Ir2Pt3 (R-3m)

The starting structure is a calculated one from the Alexandria database (agm005529771).

How was it computed?
VASP relaxed the cell in r2SCAN, with PBE PAW potentials (Ir, Pt), a 450 eV cutoff, Gaussian smearing of 0.1 eV. That geometry also served for RPA@r2SCAN (VASP). A copy was also relaxed with the machine-learned potential PET-OMat-S.

Computing times, on virtual CPUs of a shared Intel Xeon server
Method | k-points | One run
r2SCAN (VASP) | 14×14×14 | 3.2 min on 8 CPUs
SCAN (VASP) | 14×14×14 | 9.3 min on 2 CPUs
TM (VASP) | 14×14×14 | 4.1 min on 2 CPUs
RPA@r2SCAN (VASP) | n/a | 2.4 h on 16 CPUs
PET-OMat-S | n/a | under 1 s on 1 CPU
One run is the wall time to compute the 5-atom cell from scratch, at fixed geometry with those k-points, plus any analysis of its bands, orbitals and charges, which differs between methods. The RPA's time for a cell covers about twenty starts of its program, on the primitive cell and several k-meshes, which count as one run.

The RPA's numerical error is about 5 meV per atom in a crystal with a clear gap and 15 in one without, or at times three times that, so it doesn't resolve smaller differences. The density of states is a broadened average over interpolated bands, and can be 20% or more from the value at the Fermi level itself.

Where are the atoms?
{"space_group": "R-3m (No. 166, hexagonal axes)", "abc_angstrom": [2.76, 2.76, 33.925], "angles": [90, 90, 120], "sites": [["Ir", "6c", 0, 0, 0.1981], ["Pt", "3a", 0, 0, 0], ["Pt", "6c", 0, 0, 0.402]]}

What does the calculation predict?
Method | Formation energy (eV/atom) | Volume per atom (Å³) | Bulk modulus (GPa) | Density of states at E_F (states/eV per atom)
r2SCAN | 0.014 | 14.92 | n/a | 1.23
RPA@r2SCAN | 0.033 | n/a | n/a | n/a
PET-OMat-S | 0.006 | 15.16 | 267 | n/a

It has no band gap in r2SCAN, and the states at the Fermi level are mainly Pt d and Ir d.

What is known of its stability?
At 0 K, PET-OMat-S finds no imaginary vibration in a supercell of 80 atoms.